Crystal record: MoGeO2 (C2/m)

This crystal was built from MoSnO2 (P3m1) by replacing Sn by Ge.

The geometry is from r2SCAN (our DFT code, 500 eV cutoff) under symmetry constraints. Values from the hybrid HSE06 (our DFT code) and PBEsol (our DFT code) follow a separate relaxation.

Computing times, on virtual CPUs of a shared AMD EPYC server
Method | k-points | One run
r2SCAN (our DFT code) | 14×14×5 | 46 s on 1 CPU
r2SCAN (VASP) | 14×14×5 | not given
PBEsol (our DFT code) | 14×14×5 | 36 s on 1 CPU
MGGAC (VASP) | 14×14×5 | not given
TPSS (VASP) | 14×14×5 | not given
HSE06 (our DFT code) | 11×11×4 | 51 s on 2 CPUs
PBEsol+DMFT (w2dynamics) | 18×18×6 | not given
One run is the wall time to compute the 4-atom cell from scratch, at fixed geometry with those k-points, plus any analysis of its bands, orbitals and charges, which differs between methods. DMFT's k-points and times are for primitive cells, which can have fewer atoms, and one run covers its bands and all the iterations of its loop.

To within 0.02 Å, the relaxed crystal has the higher symmetry R-3m. In a test of crystals so near a higher symmetry, about one in twenty had stopped over 1 meV per atom short of its minimum. HSE06 tends to make a metal's bands too wide and its moments too large, so a GGA is often nearer to measurement. The density of states is a broadened average over interpolated bands, and can be 20% or more from the value at the Fermi level itself.

The crystal is monoclinic (C2/m). Its primitive cell in extended XYZ format, in Å:
4
Lattice="-0.5516 2.3619 -1.4015 -0.5516 2.3619 1.4015 7.1079 0.0025 0" pbc="T T T"
O 0.977 4.615 0
O 3.96 3.654 0
Mo 3.02 1.773 0
Ge 6.023 4.136 0

Formation energy (eV/atom): r2SCAN gives −1.279, HSE06 gives −1.109, PBEsol gives −1.323
Volume per atom (Å³): r2SCAN gives 11.77, HSE06 gives 11.60, PBEsol gives 11.68
Bulk modulus (GPa): HSE06 gives 159, PBEsol gives 159
Density of states at E_F (states/eV per atom): r2SCAN gives 0.33, HSE06 gives 0.27, PBEsol gives 0.34
Shear modulus (GPa): HSE06 gives 90, PBEsol gives 83
Debye temperature from elasticity (K): HSE06 gives 518, PBEsol gives 499
Highest phonon at Γ (cm⁻¹): r2SCAN gives 595, HSE06 gives 609, PBEsol gives 599

It has no band gap in r2SCAN. It has none in HSE06 either. With 19×19×7 k-points in place of 14×14×5, r2SCAN gives a density of states at E_F of 0.30 states/eV per atom. The machine-learned potential PET-OMat-S has no result, as it relaxes the parent to another structure. Dynamical mean-field theory (PBEsol+DMFT in w2dynamics; U = 3.7 eV and J = 0.53 eV on Mo d; a static U of 8 eV on O p) describes the paramagnet at 600 K. Such results depend on U and J, and some true Mott insulators stay metals. The paramagnet is a Fermi liquid. It has a mass enhancement of 1.1 and no large unscreened d moment.

At 0 K, r2SCAN finds no imaginary vibration at the zone centre.